Ga2Ge4O11 (P-1)

This crystal was derived from In2Ge4O11 (P-1; itself made from Al2Si4O11 by substitution) by replacing In by Ga.

Method
VASP relaxed the cell in r2SCAN+D3(BJ), with PBE PAW potentials (O, Ga_d, Ge_d), a 520 eV cutoff, Gaussian smearing of 0.02 eV. That geometry also served for the hybrid PBE0@PBE (GPAW). A copy was also relaxed with rev-vdW-DF2 (VASP).

Computing times, on virtual CPUs of a shared AMD EPYC server
Method | k-points | One run
r2SCAN+D3(BJ) (VASP) | 4×4×2 | not given
rev-vdW-DF2 (VASP) | 4×4×2 | not given
r2SCAN+rVV10 (VASP) | 4×4×2 | not given
PBE0@PBE (GPAW) | 2×3×1 | 66 s on 4 CPUs
One run is the wall time to compute the 17-atom cell from scratch, at fixed geometry with those k-points, plus any analysis of its bands, orbitals and charges, which differs between methods.

A machine-learned potential finds that this structure, once disturbed, distorts and gains at least 7 meV per atom.

Structure
Triclinic, P-1 (No. 2), with a = 5.408 Å, b = 5.436 Å, c = 9.453 Å, α = 85.6°, β = 79.4°, γ = 61.8°
O 1e (1/2, 1/2, 0), 2i (0.388, 0.007, 0.127), 2i (0.050, 0.432, 0.870), 2i (0.459, 0.255, 0.613), 2i (0.126, 0.325, 0.386), 2i (0.030, 0.083, 0.661)
Ge 2i (0.746, 0.007, 0.691), 2i (0.101, 0.358, 0.686)
Ga 2i (0.312, 0.314, 0.001)

Stability
At 0 K, the machine-learned potential MACE-MPA-0+D3(BJ) finds it unstable, with imaginary vibration at the zone centre (down to 114i cm⁻¹).

Properties
Property | Method and value
Band gap (eV) | r2SCAN+D3(BJ) gives 2.55, PBE0@PBE gives 4.63, rev-vdW-DF2 gives 1.75
Formation energy (eV/atom) | r2SCAN+D3(BJ) gives −1.850, rev-vdW-DF2 gives −1.769
Volume per atom (Å³) | r2SCAN+D3(BJ) gives 14.16, rev-vdW-DF2 gives 14.53
Harmonic-mean electron mass (m_e) | r2SCAN+D3(BJ) gives 0.381, rev-vdW-DF2 gives 0.370

In r2SCAN+D3(BJ) the gap is direct; the valence edge is mainly O p; the conduction edge is mainly Ge s and O s.